Relaxed structures: Ag3SiTe4

One point defect at a time was put into Ag3SiTe4: Si vacancy; Ag vacancy (site 1 of 2). The perfect cell has 32 atoms. Its lattice was held, and the atoms relaxed.

Ag3SiTe4 (Pmn21), relaxed in PBEsol:
{"group": "Pmn2_1", "cell": {"a": 8.494, "b": 7.574, "c": 7.288}, "sites": [["Ag", "2a", 0, 0.8511, 0.0001], ["Ag", "4b", 0.2439, 0.6739, 0.5131], ["Si", "2a", 0, 0.1735, 0.501], ["Te", "2a", 0, 0.1786, 0.8498], ["Te", "2a", 0, 0.8622, 0.3734], ["Te", "4b", 0.2417, 0.3342, 0.3849]]}

A neutral Si vacancy in Ag3SiTe4 (Pmn21), 32-atom cell, relaxed in PBEsol:
31
Lattice="0 -7.574 -7.288 0 7.574 -7.288 8.4943 0 -7.288" pbc="T T T"
Te 6.42 -2.354 -15.391
Te 4.388 1.118 -15.359
Si 4.224 -1.324 -14.57
Ag 6.264 -4.958 -14.481
Ag 6.911 2.116 -14.388
Te 4.062 -1.403 -11.986
Te 0 -0.438 -11.951
Te 4.432 6.171 -11.986
Te 6.579 -5.255 -11.736
Te 1.916 2.318 -11.736
Te 6.474 2.504 -11.715
Ag 1.636 -2.415 -10.952
Ag 6.858 5.159 -10.952
Ag 4.278 -6.436 -10.866
Ag 6.27 -2.603 -10.898
Ag 4.216 1.138 -10.866
Ag 2.224 4.971 -10.898
Te 0 1.41 -9.18
Te 0 -6.236 -8.281
Te 6.286 -2.681 -8.123
Te 2.075 -2.354 -8.103
Te 4.106 1.118 -8.071
Te 2.208 4.893 -8.123
Si 4.27 -1.324 -7.282
Ag 0 6.327 -7.312
Ag 2.231 -4.958 -7.193
Ag 0 -0.527 -7.188
Ag 1.584 2.116 -7.1
Te 0 -1.144 -4.506
Te 2.02 2.504 -4.427
Si 0 1.231 -3.539

A neutral Ag vacancy (site 1 of 2) in Ag3SiTe4 (Pmn21), 32-atom cell, relaxed in PBEsol:
31
Lattice="0 -7.574 -7.288 0 7.574 -7.288 8.4943 0 -7.288" pbc="T T T"
Te 4.224 1.078 -15.456
Te 6.391 -2.39 -15.33
Si 4.232 -1.329 -14.575
Ag 6.348 -5.002 -14.47
Ag 6.466 2.398 -14.54
Te 4.244 -1.378 -12.004
Te 4.25 6.196 -12.004
Te 0 -1.055 -11.878
Te 6.45 2.542 -11.786
Te 6.45 -5.046 -11.728
Te 2.045 2.528 -11.728
Ag 4.227 -6.451 -10.908
Ag 6.566 -2.391 -10.91
Ag 4.267 1.123 -10.908
Ag 1.928 5.183 -10.91
Ag 2.054 -2.472 -10.757
Si 0 1.288 -10.85
Ag 6.44 5.102 -10.757
Te 0 -6.223 -8.372
Te 0 0.92 -8.328
Te 6.307 -2.575 -8.178
Te 4.27 1.078 -8.168
Te 2.187 4.999 -8.178
Te 2.103 -2.39 -8.042
Si 4.262 -1.329 -7.287
Ag 2.029 2.398 -7.252
Ag 0 6.418 -7.319
Ag 2.146 -5.002 -7.182
Te 0 -0.925 -4.852
Te 2.044 2.542 -4.498
Si 0 1.291 -3.641
